Relaxed structures: SiC

In a sheet of SiC, a fraction x of the Si atoms was replaced by Ge. Every composition used one cell of 8 atoms with 4 of these sites, and the atoms and the in-plane lattice relaxed.

A sheet of SiC, relaxed in PBE (GPAW):
8
Lattice="6.2051 0 0 -3.1025 5.3737 0 0 0 13" pbc="T T F"
C 0 0 6.5
C 3.103 0 6.5
Si 1.551 0.896 6.5
Si 4.654 0.896 6.5
C -1.551 2.687 6.5
C 1.551 2.687 6.5
Si 0 3.582 6.5
Si 3.103 3.582 6.5

A sheet of Si3GeC4, relaxed in PBE (GPAW):
8
Lattice="6.2812 0 0 -3.1406 5.4396 0 0 0 13" pbc="T T F"
Ge 1.57 0.907 6.5
Si 4.711 0.91 6.5
C -1.57 2.72 6.5
C 1.57 2.773 6.5
Si -0.003 3.625 6.5
Si 3.144 3.625 6.5
C 0.046 5.413 6.5
C 3.094 5.413 6.5

A sheet of SiGeC2, relaxed in PBE (GPAW):
8
Lattice="6.3549 0 0 -3.1775 5.5072 0 0 0 13" pbc="T T F"
Ge 1.589 0.922 6.5
Ge 4.766 0.922 6.5
C -1.589 2.807 6.5
C 1.589 2.807 6.5
Si 0 3.667 6.5
Si 3.177 3.667 6.5
C 0 5.453 6.5
C 3.177 5.453 6.5

A sheet of SiGe3C4, relaxed in PBE (GPAW):
8
Lattice="6.4329 0 0 -3.2165 5.5711 0 0 0 13" pbc="T T F"
C 3.216 0 6.5
Ge 1.604 0.931 6.5
Ge 4.829 0.931 6.5
C 1.655 2.813 6.5
C 4.778 2.813 6.5
Ge 0 3.709 6.5
Si 3.216 3.714 6.5
C 3.216 5.517 6.5

A sheet of GeC, relaxed in PBE (GPAW):
8
Lattice="6.5092 0 0 -3.2546 5.6372 0 0 0 13" pbc="T T F"
C 0 0 6.5
C 3.255 0 6.5
Ge 1.627 0.94 6.5
Ge 4.882 0.94 6.5
C -1.627 2.819 6.5
C 1.627 2.819 6.5
Ge 0 3.758 6.5
Ge 3.255 3.758 6.5
